Computed properties of Al5PSb4 (Imm2)

Al5PSb4 was derived from Al5PAs4 (Imm2; itself made from AlAs by substitution) by replacing As by Sb.

How was it computed?
VASP relaxed the cell in PBEsol, with PBE PAW potentials (Al, P, Sb), a 370 eV cutoff, Gaussian smearing of 0.02 eV. That geometry also served for PBE+D3 (GPAW). A copy was also relaxed with the machine-learned potential PET-OMat-S.

Computing times, on virtual CPUs of a shared server
Method | k-points | One run
PBEsol (VASP) | 6×6×6 | not given
PBE+D3 (GPAW) | 6×6×6 | 19 min on 2 CPUs
PET-OMat-S | n/a | under 1 s on 1 CPU
One run is the wall time to compute the 10-atom cell from scratch, at fixed geometry with those k-points, plus any analysis of its bands, orbitals and charges, which differs between methods.

The formation energy's elemental references include orthorhombic P.

Where are the atoms?
The crystal is orthorhombic (Imm2). Its primitive cell in fractional coordinates:
a, b, c = 4.262, 6.003, 11.283 Å; α, β, γ = 74.57°, 100.89°, 90°
Al 0.2005 0.8097 0.4011
Al 0.589 0.4219 0.1781
Al 0 0.9599 0
Al 0.411 0.5999 0.8219
Al 0.7995 0.2108 0.5989
P 0.5 0.7516 0
Sb 0.6949 0.5552 0.3897
Sb 0.0952 0.1528 0.1904
Sb 0.9048 0.3432 0.8096
Sb 0.3051 0.9449 0.6103

What does the calculation predict?
Property | Method and value
Band gap (eV) | PBEsol gives 0.65, PBE+D3 gives 0.74
Formation energy (eV/atom) | PBEsol gives −0.174, PET-OMat-S gives −0.215
Volume per atom (Å³) | PBEsol gives 27.29, PET-OMat-S gives 28.04
Bulk modulus (GPa) | PET-OMat-S gives 53
Harmonic-mean electron mass (m_e) | PBEsol gives 0.407
Harmonic-mean hole mass (m_e) | PBEsol gives 0.30

In PBEsol the gap is direct; the valence edge is mainly Sb p.

What is known of its stability?
At 0 K, PET-OMat-S finds no imaginary vibration in a supercell of 80 atoms.